Computed properties of KAlZr2O6 (Amm2)

KAlZr2O6 was modelled from KScTi2O6 (Cm; itself made from BaTiO3 by substitution) by replacing Ti by Zr, then replacing Sc by Al.

The geometry is from PBEsol (420 eV cutoff) under symmetry constraints. Single-point runs followed with r2SCAN. Values from the machine-learned potential SevenNet-0 follow a separate relaxation.

Computing times, on virtual CPUs of a shared Intel Xeon (Granite Rapids) server
Method | k-points | One run
PBEsol | 7×7×4 | 90 s on 1 CPU
r2SCAN | 7×7×4 | 78 s on 1 CPU
SevenNet-0 | n/a | under 1 s on 1 CPU
One run is the wall time to compute the 10-atom cell from scratch, at fixed geometry with those k-points, plus any analysis of its bands, orbitals and charges, which differs between methods.

An atom moved by 1.3 Å as the cell relaxed, so its bonds may not be those that it was built with. The cell's proportions changed by 66% as it relaxed. A machine-learned potential finds that this structure, once disturbed, distorts and gains at least 96 meV per atom.

Property | Method and value
Band gap (eV) | PBEsol gives 3.27, r2SCAN gives 3.68
Formation energy (eV/atom) | PBEsol gives −2.844
Volume per atom (Å³) | PBEsol gives 18.02, SevenNet-0 gives 19.02
Bulk modulus (GPa) | SevenNet-0 gives 61
Harmonic-mean electron mass (m_e) | PBEsol gives 0.629

In PBEsol the gap is indirect; the valence edge is mainly O p.

At 0 K, SevenNet-0 finds it unstable, with imaginary vibration in a supercell of 80 atoms (down to 43i cm⁻¹).

The crystal is orthorhombic, Amm2 (No. 38), with a = 7.245 Å, b = 5.678 Å, c = 8.759 Å. Its sites are O 8f (0.183, 0.274, 0.342), 2a (0, 0, 0.599), 2b (1/2, 0, 0.519); K 2b (1/2, 0, 0.839); Al 2a (0, 0, 0.807); Zr 4c (0.229, 0, 0.463). K has 5 O at 2.63 to 2.80 Å; Zr has 4 O at 1.91 to 2.04 Å; Al has 5 O at 1.82 to 1.87 Å.